Computed properties of CdV2Se4 (Fd-3m)

This crystal was modelled from CdCr2Se4 (Fd-3m) by replacing Cr by V.

PBEsol: plane-wave DFT (VASP), gave the structure
MACE-MPA-0: machine-learned potential, relaxed for itself
SCAN: meta-GGA DFT (VASP), at the PBEsol geometry

Computing times, on virtual CPUs of a shared Intel Xeon server
Method | k-points | One run
PBEsol (VASP) | 5×5×5 | 4.3 min on 2 CPUs
SCAN (VASP) | 5×5×5 | 7.4 min on 6 CPUs
HSEsol (VASP) | 3×3×3 | 45 min on 16 CPUs
MACE-MPA-0 | n/a | under 1 s on 1 CPU
One run is the wall time to compute the 14-atom cell from scratch, at fixed geometry with those k-points, plus any analysis of its bands, orbitals and charges, which differs between methods.

A machine-learned potential finds that this structure, once disturbed, distorts and gains at least 14 meV per atom. The density of states is a broadened average over interpolated bands, and can be 20% or more from the value at the Fermi level itself. Bulk CdV2Se4 was computed with parallel spins. At its relaxed geometry under PBEsol, one antiparallel start ends about 50 meV per magnetic atom higher, and no other order was tried.

The crystal is cubic (Fd-3m). Its primitive cell in extended XYZ format, in Å:
14
Lattice="0 5.3688 5.3688 5.3688 0 5.3688 5.3688 5.3688 0" pbc="T T T"
V 1.342 1.342 1.342
V 1.342 4.027 4.027
V 4.027 1.342 4.027
V 4.027 4.027 1.342
Se 6.86 6.86 3.877
Se 6.562 9.544 6.562
Se 6.86 3.877 6.86
Se 6.562 6.562 9.544
Se 9.544 6.562 6.562
Se 9.544 9.544 9.544
Se 3.877 6.86 6.86
Se 3.877 3.877 3.877
Cd 5.369 5.369 5.369
Cd 8.053 8.053 8.053

Property | PBEsol | MACE-MPA-0 | SCAN
Formation energy (eV/atom) | −0.571 | −0.621 | n/a
Spin moment per atom (μB) | 0.57 | n/a | 0.57
Volume per atom (Å³) | 22.11 | 23.61 | n/a
Bulk modulus (GPa) | n/a | 67 | n/a
Density of states within 0.4 eV of E_F (states/eV per atom) | 0.83 | n/a | 0.70

It has no band gap in PBEsol, and the states at the Fermi level are mainly V d.

At 0 K, MACE-MPA-0 finds it unstable, with imaginary vibration at the zone centre (down to 35i cm⁻¹).